Relaxed structures: Ti3Mo2Pt

Films of Ti3Mo2Pt with (010) faces were cut to different thicknesses. Each has the bulk's composition, and bare surfaces. Indices refer to the conventional cell of the ordered crystal (Cmmm). On the cubic axes of the simpler crystal in which Mo and Pt aren't told apart, (010) is of the type {110}. The in-plane lattice was held at the bulk's, and all atoms relaxed.

Ti3Mo2Pt (Cmmm), relaxed in PBEsol:
{"group": "Cmmm", "cell": {"a": 4.408, "b": 13.247, "c": 6.227}, "sites": [["Mo", "2b", 0, 0.5, 0], ["Mo", "2c", 0, 0.5, 0.5], ["Mo", "4i", 0, 0.1683, 0], ["Pt", "4j", 0, 0.166, 0.5], ["Ti", "4k", 0, 0, 0.2466], ["Ti", "8n", 0, 0.3345, 0.2437]]}

The (010) surface of Ti3Mo2Pt (Cmmm), 6.6 Å film, relaxed in r2SCAN:
12
Lattice="6.2869 0 0 0 4.4388 0 0 0 17.4581" pbc="T T F"
Mo 0 2.219 6.483
Ti 1.565 0 6.596
Ti 4.721 0 6.596
Pt 3.143 2.219 6.661
Mo 0 0 8.729
Mo 3.143 0 8.729
Ti 1.515 2.219 8.729
Ti 4.772 2.219 8.729
Pt 3.143 2.219 10.797
Ti 1.565 0 10.862
Ti 4.721 0 10.862
Mo 0 2.219 10.975

The (010) surface of Ti3Mo2Pt (Cmmm), 6.6 Å film, relaxed in PBEsol:
12
Lattice="6.2272 0 0 0 4.4076 0 0 0 17.4581" pbc="T T F"
Mo 0 2.204 6.52
Ti 1.548 0 6.602
Ti 4.679 0 6.602
Pt 3.114 2.204 6.669
Mo 0 0 8.729
Mo 3.114 0 8.729
Ti 1.502 2.204 8.729
Ti 4.725 2.204 8.729
Pt 3.114 2.204 10.789
Ti 1.548 0 10.856
Ti 4.679 0 10.856
Mo 0 2.204 10.938

The (010) surface of Ti3Mo2Pt (Cmmm), 13.2 Å film, relaxed in r2SCAN:
24
Lattice="6.2869 0 0 0 4.4388 0 0 0 24.0816" pbc="T T F"
Mo 0 2.219 6.487
Ti 1.581 0 6.579
Ti 4.706 0 6.579
Pt 3.143 2.219 6.625
Mo 0 0 8.684
Mo 3.143 0 8.711
Ti 1.532 2.219 8.684
Ti 4.755 2.219 8.684
Ti 1.531 0 10.922
Ti 4.756 0 10.922
Mo 0 2.219 10.938
Pt 3.143 2.219 10.91
Mo 0 0 13.143
Pt 3.143 0 13.171
Ti 1.531 2.219 13.159
Ti 4.756 2.219 13.159
Ti 1.532 0 15.398
Ti 4.755 0 15.398
Mo 0 2.219 15.397
Mo 3.143 2.219 15.37
Pt 3.143 0 17.457
Ti 1.581 2.219 17.503
Ti 4.706 2.219 17.503
Mo 0 0 17.595

The (010) surface of Ti3Mo2Pt (Cmmm), 13.2 Å film, relaxed in PBEsol:
24
Lattice="6.2272 -0.0002 0 -0.0002 4.4076 0 0 0 24.0816" pbc="T T F"
Mo 0 2.204 6.54
Ti 1.563 0 6.607
Ti 4.664 0 6.607
Pt 3.114 2.204 6.661
Mo 0 0 8.702
Mo 3.114 0 8.739
Ti 1.517 2.204 8.71
Ti 4.71 2.204 8.71
Ti 1.516 0 10.93
Ti 4.712 0 10.93
Mo 0 2.204 10.945
Pt 3.114 2.204 10.919
Mo 0 0 13.136
Pt 3.114 0 13.162
Ti 1.515 2.204 13.151
Ti 4.712 2.204 13.151
Mo 3.114 2.204 15.342
Ti 1.517 0 15.372
Ti 4.71 0 15.372
Mo 0 2.204 15.38
Pt 3.114 0 17.421
Mo 0 0 17.541
Ti 1.563 2.204 17.474
Ti 4.664 2.204 17.474

The (010) surface of Ti3Mo2Pt (Cmmm), 19.9 Å film, relaxed in r2SCAN:
36
Lattice="6.2869 0 0 0 4.4388 0 0 0 30.705" pbc="T T F"
Mo 0 2.219 6.464
Ti 1.586 0 6.551
Ti 4.701 0 6.551
Pt 3.143 2.219 6.604
Mo 0 0 8.664
Mo 3.143 0 8.688
Ti 1.529 2.219 8.657
Ti 4.758 2.219 8.657
Ti 1.53 0 10.889
Ti 4.757 0 10.889
Mo 0 2.219 10.918
Pt 3.143 2.219 10.892
Mo 0 0 13.115
Pt 3.143 0 13.136
Ti 1.534 2.219 13.135
Ti 4.752 2.219 13.135
Ti 1.558 0 15.353
Ti 4.729 0 15.353
Mo 0 2.219 15.353
Mo 3.143 2.219 15.353
Mo 0 0 17.59
Pt 3.143 0 17.569
Ti 1.534 2.219 17.57
Ti 4.752 2.219 17.57
Ti 1.53 0 19.816
Ti 4.757 0 19.816
Mo 0 2.219 19.787
Pt 3.143 2.219 19.813
Mo 0 0 22.041
Mo 3.143 0 22.017
Ti 1.529 2.219 22.048
Ti 4.758 2.219 22.048
Pt 3.143 2.219 24.101
Ti 1.586 0 24.154
Ti 4.701 0 24.154
Mo 0 2.219 24.241

The (010) surface of Ti3Mo2Pt (Cmmm), 19.9 Å film, relaxed in PBEsol:
36
Lattice="6.2272 -0.0002 0 -0.0002 4.4076 0 0 0 30.705" pbc="T T F"
Mo 0 2.204 6.541
Ti 1.569 0 6.601
Ti 4.659 0 6.601
Pt 3.114 2.204 6.664
Mo 0 0 8.703
Mo 3.114 0 8.738
Ti 1.515 2.204 8.707
Ti 4.712 2.204 8.707
Ti 1.515 0 10.921
Ti 4.712 0 10.921
Mo 0 2.204 10.946
Pt 3.114 2.204 10.927
Mo 0 0 13.126
Pt 3.114 0 13.155
Ti 1.518 2.204 13.153
Ti 4.709 2.204 13.153
Ti 1.54 0 15.353
Ti 4.687 0 15.353
Mo 0 2.204 15.353
Mo 3.114 2.204 15.353
Mo 0 0 17.579
Pt 3.114 0 17.55
Ti 1.518 2.204 17.552
Ti 4.709 2.204 17.552
Ti 1.515 0 19.784
Ti 4.712 0 19.784
Mo 0 2.204 19.759
Pt 3.114 2.204 19.779
Mo 0 0 22.002
Mo 3.114 0 21.967
Ti 1.515 2.204 21.998
Ti 4.712 2.204 21.998
Pt 3.114 2.204 24.041
Ti 1.569 0 24.104
Ti 4.659 0 24.104
Mo 0 2.204 24.164
